Ti4InPbN2 (P-6m2)

This crystal was modelled from Ti4InGeN2 (P-6m2) by replacing Ge by Pb.

The geometry is from r2SCAN (VASP, 520 eV cutoff) under symmetry constraints. Values from PBEsol (Quantum ESPRESSO) and the machine-learned potential PET-MAD-S 1.6 follow a separate relaxation.

Computing times, on virtual CPUs of a shared Intel Xeon server
Method | k-points | One run
r2SCAN (VASP) | 14×14×3 | not given
r2SCAN (GPAW) | 14×14×3 | 4.9 min on 8 CPUs
PBEsol (Quantum ESPRESSO) | 14×14×3 | not given
v2-sregTM (VASP) | 14×14×3 | not given
r2SCAN+rVV10 (VASP) | 14×14×3 | not given
PET-MAD-S 1.6 | n/a | under 1 s on 1 CPU
One run is the wall time to compute the 8-atom cell from scratch, at fixed geometry with those k-points, plus any analysis of its bands, orbitals and charges, which differs between methods.

The density of states is a broadened average over interpolated bands, and can be 20% or more from the value at the Fermi level itself.

The crystal is hexagonal, P-6m2 (No. 187), with a = 3.168 Å, c = 13.694 Å. Its sites are N 2h (1/3, 2/3, 0.2496); Ti 2i (2/3, 1/3, 0.3255), 2g (0, 0, 0.1740); Pb 1b (0, 0, 1/2); In 1e (2/3, 1/3, 0).

At 0 K, PET-MAD-S 1.6 finds no imaginary vibration in a supercell of 32 atoms.

Property | Method and value
Formation energy (eV/atom) | r2SCAN gives −1.126, PBEsol gives −1.151, PET-MAD-S 1.6 gives −1.148
Volume per atom (Å³) | r2SCAN gives 14.88, PBEsol gives 14.48, PET-MAD-S 1.6 gives 14.87
Bulk modulus (GPa) | PET-MAD-S 1.6 gives 113
Density of states at E_F (states/eV per atom) | r2SCAN gives 0.63, PBEsol gives 0.62

It has no band gap in r2SCAN, and the states at the Fermi level are mainly Ti d.